Orthorhombic LaYCu2 from first principles

This crystal was derived from LaYPd2 (Amm2) by replacing Pd by Cu.

The DFT code relaxed the cell in r2SCAN, with the DFT code's soft PAW datasets, plane waves to 500 eV, Gaussian smearing of 0.1 eV. A copy was also relaxed with PBEsol.

Computing times, on virtual CPUs of a shared AMD EPYC server
Method | k-points | One run
r2SCAN | 9×11×11 | 93 s on 1 CPU
PBEsol | 9×11×11 | 60 s on 1 CPU
r2SCAN+SOC | 9×11×11 | 2.2 min on 2 CPUs
HSE06 | 7×9×9 | 68 s on 6 CPUs
HISS | 7×9×9 | 58 s on 6 CPUs
One run is the wall time to compute the 4-atom cell from scratch, at fixed geometry with those k-points, plus any analysis of its bands, orbitals and charges, which differs between methods.

The plasma energy is the unscreened one, from the bands' slopes on the Fermi surface, which was sampled on a fine grid of its own, and not on the k-mesh. It is not the plasmon's energy, which is shifted by transitions between bands. Among metals that have been measured, Drude fits to optical data mostly come within 10% of such values for simple and noble metals. They are up to about 40% lower for transition metals and their compounds, and lower still for strongly correlated ones. The mean over directions is a root mean square. The resistivity is only the part that phonons cause in a perfect, ordered crystal, by the Boltzmann equation with harmonic phonons and no thermal expansion. In tests, half of 74 compounds measured 1.1 to 2 times r2SCAN's value, or 1.2 to 2.1 times PBEsol's, in part from their defects. A quarter measured more, carbides often several times as much, and a few about a third less than was computed. With a mean free path under about 3 nm a real metal's resistivity begins to saturate. That is left out, and may be why PBEsol puts titanium's and vanadium's about 25% high. Vanadium's is 60% high in r2SCAN, which makes its coupling too strong. The mean over directions is the inverse of the mean conductivity, and is near a polycrystal's value.

The crystal is orthorhombic (Amm2). Its primitive cell in POSCAR format:
LaYCu2
1.0
4.5573 0 0
0 1.9419 5.2587
0 -1.9419 5.2587
Y Cu La
1 2 1
Direct
0.5 0.7249 0.7249
0 0.2919 0.2919
0.5 0.4258 0.4258
0 0.0037 0.0037

Property | Method and value
Formation energy (eV/atom) | r2SCAN gives −0.181, PBEsol gives −0.162
Volume per atom (Å³) | r2SCAN gives 23.27, PBEsol gives 22.26
Resistivity from phonons at 300 K (mean over directions), in μΩ cm | r2SCAN gives 69.3, PBEsol gives 74.7
Drude plasma energy (mean over directions), in eV | r2SCAN gives 3.26, PBEsol gives 3.09

It has no band gap in r2SCAN. It has none in HSE06 or HISS either.

At 0 K, r2SCAN finds no imaginary vibration in a supercell of 192 atoms, though the machine-learned potential SevenNet-0 finds almost no stiffness against one strain.